Relaxed structures: Bi2SeO5

Shear strain was applied to Bi2SeO5 between [001] and [100]. The strain is the decrease of the right angle between them, in hundredths of a radian. Only the atoms relaxed in the strained cells.

Bi2SeO5 (Aem2), +1.8% shear strain between [001] and [100], relaxed in r2SCAN+D3(BJ):
{"group": "Cm", "cell": {"a": 5.481, "b": 16.273, "c": 11.358, "beta": 91.03}, "sites": [["Bi", "2a", 0.2096, 0.5, 0.6227], ["Bi", "2a", 0.2215, 0, 0.3788], ["Bi", "2a", 0.2448, 0, 0.8802], ["Bi", "2a", 0.2513, 0.5, 0.1189], ["Bi", "4b", 0.2079, 0.3349, 0.8887], ["Bi", "4b", 0.2148, 0.1648, 0.1104], ["O", "2a", 0.1055, 0.5, 0.7959], ["O", "2a", 0.1138, 0, 0.2045], ["O", "4b", 0.0019, 0.4054, 0.3022], ["O", "4b", 0.3232, 0.1966, 0.7688], ["O", "4b", 0.3342, 0.306, 0.2309], ["O", "4b", 0.4149, 0.1053, 0.5796], ["O", "4b", 0.4243, 0.3976, 0.4225], ["O", "4b", 0.4408, 0.088, 0.9884], ["O", "4b", 0.4416, 0.4125, 0.0113], ["O", "4b", 0.4972, 0.2501, 0.9993], ["O", "4b", 0.4976, 0.407, 0.6982], ["Se", "4b", 0.1941, 0.1644, 0.64], ["Se", "4b", 0.2084, 0.3358, 0.3593]]}

Bi2SeO5 (Aem2), +1.8% shear strain between [001] and [100], relaxed in rVV10:
{"group": "Cm", "cell": {"a": 5.569, "b": 16.542, "c": 11.412, "beta": 91.03}, "sites": [["Bi", "2a", 0.2116, 0.5, 0.6242], ["Bi", "2a", 0.2209, 0, 0.3777], ["Bi", "2a", 0.2299, 0, 0.8824], ["Bi", "2a", 0.236, 0.5, 0.1168], ["Bi", "4b", 0.2038, 0.3349, 0.8866], ["Bi", "4b", 0.2103, 0.1648, 0.1127], ["O", "2a", 0.102, 0.5, 0.7983], ["O", "2a", 0.1083, 0, 0.2024], ["O", "4b", 0.0055, 0.0939, 0.7058], ["O", "4b", 0.0087, 0.4052, 0.2943], ["O", "4b", 0.3403, 0.2034, 0.7568], ["O", "4b", 0.35, 0.2991, 0.2427], ["O", "4b", 0.4132, 0.1025, 0.5716], ["O", "4b", 0.4204, 0.4001, 0.4302], ["O", "4b", 0.4389, 0.0876, 0.9912], ["O", "4b", 0.4396, 0.4129, 0.0086], ["O", "4b", 0.4878, 0.25, 0.9994], ["Se", "4b", 0.1947, 0.164, 0.6347], ["Se", "4b", 0.2067, 0.3363, 0.3644]]}

Bi2SeO5 (Aem2), +3.6% shear strain between [001] and [100], relaxed in r2SCAN+D3(BJ):
{"group": "Cm", "cell": {"a": 5.481, "b": 16.273, "c": 11.359, "beta": 92.06}, "sites": [["Bi", "2a", 0.2036, 0.5, 0.6237], ["Bi", "2a", 0.2273, 0, 0.3794], ["Bi", "2a", 0.2416, 0, 0.88], ["Bi", "2a", 0.2549, 0.5, 0.1183], ["Bi", "4b", 0.2045, 0.3347, 0.8882], ["Bi", "4b", 0.2183, 0.1647, 0.11], ["O", "2a", 0.102, 0.5, 0.7963], ["O", "2a", 0.1186, 0, 0.2045], ["O", "4b", 0.0035, 0.4044, 0.3027], ["O", "4b", 0.3171, 0.1978, 0.7689], ["O", "4b", 0.3386, 0.3074, 0.2302], ["O", "4b", 0.4107, 0.1067, 0.5813], ["O", "4b", 0.4294, 0.3991, 0.4229], ["O", "4b", 0.4409, 0.0882, 0.9885], ["O", "4b", 0.4426, 0.4128, 0.0109], ["O", "4b", 0.4949, 0.4076, 0.6983], ["O", "4b", 0.4968, 0.2502, 0.9985], ["Se", "4b", 0.1872, 0.1646, 0.6398], ["Se", "4b", 0.2157, 0.3359, 0.3588]]}

Bi2SeO5 (Aem2), +3.6% shear strain between [001] and [100], relaxed in rVV10:
{"group": "Cm", "cell": {"a": 5.57, "b": 16.542, "c": 11.414, "beta": 92.06}, "sites": [["Bi", "2a", 0.207, 0.5, 0.6253], ["Bi", "2a", 0.2256, 0, 0.3785], ["Bi", "2a", 0.2269, 0, 0.8823], ["Bi", "2a", 0.2391, 0.5, 0.1162], ["Bi", "4b", 0.2005, 0.3348, 0.8863], ["Bi", "4b", 0.2135, 0.1648, 0.1124], ["O", "2a", 0.0994, 0.5, 0.7987], ["O", "2a", 0.1119, 0, 0.2026], ["O", "4b", 0.0036, 0.0936, 0.7059], ["O", "4b", 0.0099, 0.4047, 0.2946], ["O", "4b", 0.3349, 0.2046, 0.7569], ["O", "4b", 0.3539, 0.3004, 0.242], ["O", "4b", 0.41, 0.1039, 0.5731], ["O", "4b", 0.4244, 0.4014, 0.4306], ["O", "4b", 0.439, 0.0879, 0.9913], ["O", "4b", 0.4404, 0.4132, 0.0082], ["O", "4b", 0.4874, 0.2501, 0.9988], ["Se", "4b", 0.1889, 0.1641, 0.6344], ["Se", "4b", 0.2128, 0.3364, 0.3638]]}

Bi2SeO5 (Aem2), +5.4% shear strain between [001] and [100], relaxed in r2SCAN+D3(BJ):
{"group": "Cm", "cell": {"a": 5.482, "b": 16.273, "c": 11.361, "beta": 93.09}, "sites": [["Bi", "2a", 0.1976, 0.5, 0.6249], ["Bi", "2a", 0.2332, 0, 0.3799], ["Bi", "2a", 0.2383, 0, 0.8801], ["Bi", "2a", 0.2587, 0.5, 0.1176], ["Bi", "4b", 0.201, 0.3345, 0.8876], ["Bi", "4b", 0.2219, 0.1646, 0.1095], ["O", "2a", 0.0989, 0.5, 0.797], ["O", "2a", 0.1239, 0, 0.2044], ["O", "4b", 0.0045, 0.4032, 0.3035], ["O", "4b", 0.3109, 0.1991, 0.7691], ["O", "4b", 0.3421, 0.3089, 0.2291], ["O", "4b", 0.4068, 0.108, 0.5833], ["O", "4b", 0.4346, 0.4004, 0.4229], ["O", "4b", 0.4414, 0.0884, 0.9887], ["O", "4b", 0.4439, 0.4131, 0.0103], ["O", "4b", 0.4922, 0.408, 0.6985], ["O", "4b", 0.4962, 0.2503, 0.9978], ["Se", "4b", 0.1805, 0.1647, 0.6396], ["Se", "4b", 0.223, 0.3359, 0.3582]]}

Bi2SeO5 (Aem2), +5.4% shear strain between [001] and [100], relaxed in rVV10:
{"group": "Cm", "cell": {"a": 5.571, "b": 16.542, "c": 11.416, "beta": 93.09}, "sites": [["Bi", "2a", 0.2023, 0.5, 0.6266], ["Bi", "2a", 0.2236, 0, 0.8824], ["Bi", "2a", 0.2305, 0, 0.3793], ["Bi", "2a", 0.2422, 0.5, 0.1156], ["Bi", "4b", 0.1971, 0.3346, 0.8858], ["Bi", "4b", 0.2167, 0.1647, 0.112], ["O", "2a", 0.0972, 0.5, 0.7993], ["O", "2a", 0.116, 0, 0.2028], ["O", "4b", 0.0016, 0.0934, 0.7059], ["O", "4b", 0.0108, 0.4041, 0.295], ["O", "4b", 0.3292, 0.2059, 0.7571], ["O", "4b", 0.3573, 0.3017, 0.241], ["O", "4b", 0.4073, 0.1052, 0.5749], ["O", "4b", 0.4288, 0.4025, 0.4307], ["O", "4b", 0.4393, 0.0881, 0.9915], ["O", "4b", 0.4413, 0.4136, 0.0078], ["O", "4b", 0.4867, 0.2501, 0.9982], ["Se", "4b", 0.1832, 0.1643, 0.634], ["Se", "4b", 0.219, 0.3365, 0.3632]]}
